Relaxed structures: In2Ga3Al3N8

In In2Ga3Al3N8, every In atom was replaced by Sc or Y. Each began in the structure of In2Ga3Al3N8, and the atoms and the lattice relaxed within its symmetry.

Y2Ga3Al3N8 (Pm), relaxed in PBEsol (VASP):
{"group": "Pm", "cell": {"a": 5.575, "b": 3.219, "c": 10.835, "beta": 99.87}, "sites": [["Al", "1a", 0.2846, 0, 0.2595], ["Al", "1a", 0.4433, 0, 0.7359], ["Al", "1b", 0.7849, 0.5, 0.2594], ["Ga", "1a", 0.0315, 0, 0.4959], ["Ga", "1b", 0.5291, 0.5, 0.4965], ["Ga", "1b", 0.9443, 0.5, 0.7364], ["N", "1a", 0.1415, 0, 0.8051], ["N", "1a", 0.2262, 0, 0.0867], ["N", "1a", 0.3851, 0, 0.5605], ["N", "1a", 0.9702, 0, 0.3154], ["N", "1b", 0.4699, 0.5, 0.3156], ["N", "1b", 0.6238, 0.5, 0.8021], ["N", "1b", 0.728, 0.5, 0.0862], ["N", "1b", 0.8839, 0.5, 0.5569], ["Y", "1a", 0.8601, 0, 0.9852], ["Y", "1b", 0.3603, 0.5, 0.9864]]}

Y2Ga3Al3N8 (Pm), held on the lattice of In2Ga3Al3N8, relaxed in PBEsol (VASP):
{"group": "Pm", "cell": {"a": 5.6, "b": 3.234, "c": 10.602, "beta": 90.01}, "sites": [["Al", "1a", 0.3335, 0, 0.2664], ["Al", "1a", 0.334, 0, 0.7308], ["Al", "1b", 0.8328, 0.5, 0.2666], ["Ga", "1a", 0.0011, 0, 0.4972], ["Ga", "1b", 0.4993, 0.5, 0.4976], ["Ga", "1b", 0.8339, 0.5, 0.7334], ["N", "1a", 0.0001, 0, 0.3141], ["N", "1a", 0.0088, 0, 0.7875], ["N", "1a", 0.3336, 0, 0.0917], ["N", "1a", 0.3337, 0, 0.5533], ["N", "1b", 0.4922, 0.5, 0.7848], ["N", "1b", 0.4996, 0.5, 0.3145], ["N", "1b", 0.8318, 0.5, 0.092], ["N", "1b", 0.8335, 0.5, 0.5509], ["Y", "1a", 0.9995, 0, 0.0022], ["Y", "1b", 0.4992, 0.5, 0.0006]]}
